Computed properties of AgScV2O6 (P4/mmm)

AgScV2O6 was built from CuInV2O6 (P4/mmm; itself made from PbTiO3 by substitution) by replacing Cu by Ag, then replacing In by Sc.

How was it computed?
Structure relaxed by PBEsol in the program VASP. Also run on that structure: rSCAN (VASP). Relaxed separately: the machine-learned potential PET-OMat-S.

Computing times, on virtual CPUs of a shared server
Method | k-points | One run
PBEsol (VASP) | 8×8×4 | 2.5 min on 16 CPUs
rSCAN (VASP) | 8×8×4 | 5.9 min on 8 CPUs
PET-OMat-S | n/a | under 1 s on 1 CPU
One run is the wall time to compute the 10-atom cell from scratch, at fixed geometry with those k-points, plus any analysis of its bands, orbitals and charges, which differs between methods.

A machine-learned potential finds that this structure, once disturbed, distorts and gains at least 202 meV per atom. In a related crystal, the spin moment per atom still moved on a denser k-mesh. PBEsol often misses the gap of magnetic compounds like this one. The spins were started parallel, and another order may lie lower.

Where are the atoms?
The crystal is tetragonal (P4/mmm). Its primitive cell in extended XYZ format, in Å:
10
Lattice="3.7373 0 0 0 3.7373 0 0 0 7.4214" pbc="T T T"
O 0 1.869 2.087
O 1.869 0 2.087
O 1.869 1.869 0
O 0 1.869 5.334
O 1.869 0 5.334
O 1.869 1.869 3.711
V 1.869 1.869 1.854
V 1.869 1.869 5.567
Ag 0 0 0
Sc 0 0 3.711

What does the calculation predict?
Property | Method and value
Formation energy (eV/atom) | PBEsol gives −2.182
Spin moment per atom (μB) | PBEsol gives 0.16, rSCAN gives 0.20
Volume per atom (Å³) | PBEsol gives 10.37, PET-OMat-S gives 11.15
Bulk modulus (GPa) | PET-OMat-S gives 180

It has no band gap in PBEsol, and the states at the Fermi level are mainly V d.

What is known of its stability?
At 0 K, PET-OMat-S finds it unstable, with imaginary vibration at the zone centre (down to 234i cm⁻¹).